Relaxed structures: Cr2O3

One point defect at a time was put into Cr2O3: Cr vacancy; Li interstitial. The perfect cell has 40 atoms. Its lattice was held, and the atoms relaxed.

A neutral Li interstitial in Cr2O3 (R-3c), 40-atom cell, spin-polarized, relaxed in PBEsol:
{"group": "R-3", "cell": {"a": 9.683, "c": 13.732}, "sites": [["Cr", "6c", 0, 0, 0.1685], ["Cr", "6c", 0, 0, 0.3486], ["Cr", "18f", 0.0003, 0.5008, 0.6582], ["Cr", "18f", 0.0031, 0.5015, 0.8444], ["Li", "3a", 0, 0, 0], ["O", "18f", 0.0009, 0.1598, 0.2549], ["O", "18f", 0.0019, 0.3427, 0.7509], ["O", "18f", 0.0058, 0.8371, 0.0839], ["O", "18f", 0.0094, 0.1777, 0.5815]]}
